Relaxed structures: ScAlTe2H2

Hydrostatic pressure was applied to ScAlTe2H2. The atoms and the lattice relaxed at each pressure.

ScAlTe2H2 (Pmm2), at 4 GPa, relaxed in PBEsol (GPAW):
{"group": "Pmm2", "cell": {"a": 3.38, "b": 3.874, "c": 7.214}, "sites": [["Al", "1a", 0, 0, 0.0362], ["H", "1a", 0, 0, 0.6437], ["H", "1c", 0.5, 0, 0.1298], ["Sc", "1c", 0.5, 0, 0.5244], ["Te", "1b", 0, 0.5, 0.3338], ["Te", "1d", 0.5, 0.5, 0.8321]]}

ScAlTe2H2 (Pmm2), at 8 GPa, relaxed in PBEsol (GPAW):
{"group": "Pmm2", "cell": {"a": 3.408, "b": 3.863, "c": 6.729}, "sites": [["Al", "1a", 0, 0, 0.036], ["H", "1a", 0, 0, 0.6382], ["H", "1c", 0.5, 0, 0.1581], ["Sc", "1c", 0.5, 0, 0.5028], ["Te", "1b", 0, 0.5, 0.3304], ["Te", "1d", 0.5, 0.5, 0.8344]]}

ScAlTe2H2 (Pmm2), at 12 GPa, relaxed in PBEsol (GPAW):
{"group": "Pmm2", "cell": {"a": 3.385, "b": 3.825, "c": 6.579}, "sites": [["Al", "1a", 0, 0, 0.0313], ["H", "1a", 0, 0, 0.6415], ["H", "1c", 0.5, 0, 0.1619], ["Sc", "1c", 0.5, 0, 0.5011], ["Te", "1b", 0, 0.5, 0.3293], ["Te", "1d", 0.5, 0.5, 0.8348]]}

ScAlTe2H2 (Pmm2), at 16 GPa, relaxed in PBEsol (GPAW):
{"group": "Pmm2", "cell": {"a": 3.363, "b": 3.796, "c": 6.453}, "sites": [["Al", "1a", 0, 0, 0.0267], ["H", "1a", 0, 0, 0.6455], ["H", "1c", 0.5, 0, 0.1632], ["Sc", "1c", 0.5, 0, 0.5008], ["Te", "1b", 0, 0.5, 0.3286], ["Te", "1d", 0.5, 0.5, 0.8352]]}
